Crystal record: MnAl2O4F (P32)

The starting structure is that of BiB2O4F (P32), with Bi replaced by Mn, and B replaced by Al.

VASP relaxed the atoms and the lattice in PBE+U, with PBE PAW potentials (O, F, Al, Mn_pv), a 520 eV cutoff, Gaussian smearing of 0.05 eV, U = 3.9 eV on Mn d and 4×4×3 k-points along the computed cell's own vectors. r2SCAN was run once at that geometry, with no U, from the same starting spins. The spins are collinear and spin–orbit coupling is left out, so no moment has an orbital part. An atom's moment is the part within a sphere round it, so the atoms' moments needn't add up to the cell's. In a test, such moments on V to Ni lay typically 0.2 to 0.4 μB from measured ordered moments. In a test, a search of spin orders like the one below ended with antiparallel spins for three in four known antiferromagnets, and with parallel ones for seven in eight ferromagnets.

Computing times, on virtual CPUs of a shared server
Method | k-points | Work | Runs | Total CPU time
PBE+U (VASP) | 4×4×3 | 1 cell of 24 atoms, relaxed | 3 | 1.7 h
r2SCAN (VASP) | 4×4×3 | 1 cell of 24 atoms, fixed geometry | 1 | 59 min
A total includes any relaxation, mostly from another method's geometry, and further runs for band edges, spin states, other properties or references, whose cells and meshes can differ.

A machine-learned potential finds that the relaxed structure, once disturbed, distorts and gains about 89 meV per atom or more. The atoms moved far, or the cell changed much in shape, as it relaxed. So its bonds may not be those of the starting structure. The PBE+U formation energy is against the pure elements, each relaxed by the same method but with no U on Mn. It includes the fitted corrections of Wang et al. (2021) that the Materials Project uses: −0.687 eV for each O, −0.462 eV for each F and −1.668 eV for each Mn. In a test on known compounds, such values lay typically 0.05 eV per atom from measured enthalpies, and over 0.18 in one case of ten. It doesn't show whether the crystal is stable against other compounds.

The crystal is trigonal, P32 (No. 145), with a = 7.329 Å, c = 7.049 Å. These and the sites are of the conventional cell, and the computed one has 24 atoms.

Element | Site | Position | Spin moment in PBE+U (μB) | Spin moment in r2SCAN (μB)
O | 3a | 0.2791, 0.2080, 0.1687 | 0.00 | 0.01
O | 3a | 0.5809, 0.0418, 0.1843 | −0.04 | −0.01
O | 3a | 0.7259, 0.4779, 0.1771 | −0.03 | −0.01
O | 3a | 0.0630, 0.1788, 0.5157 | −0.04 | 0.00
F | 3a | 0.1765, 0.5245, 0.2778 | 0.00 | 0.00
Al | 3a | 0.5095, 0.2301, 0.0961 | 0.00 | 0.00
Al | 3a | 0.2548, 0.3527, 0.3461 | 0.00 | 0.00
Mn | 3a | 0.2726, 0.2028, 0.7102 | 3.94 | 3.80

Net spin moment of the 24-atom cell: PBE+U gives 12.00 μB, r2SCAN gives 12.00 μB
Formation energy: PBE+U gives −2.815 eV/atom
Volume: PBE+U gives 13.66 Å³ per atom

In PBE+U the state given has parallel spins, and a gap at the computed k-points. Its spins started with sizes of 5 μB on Mn. The crystal was first relaxed from a start with parallel spins, and one other pattern of signs was then tried at that geometry. The first state is the one given. The other had antiparallel spins that don't cancel, with a net moment of 4.00 μB for this cell, and lay 9 meV per atom of Mn above it. So small a difference leaves the true order open. The relaxation kept the symmetry of the atoms and their starting spins. Any distortions of under 0.02 Å were then averaged out.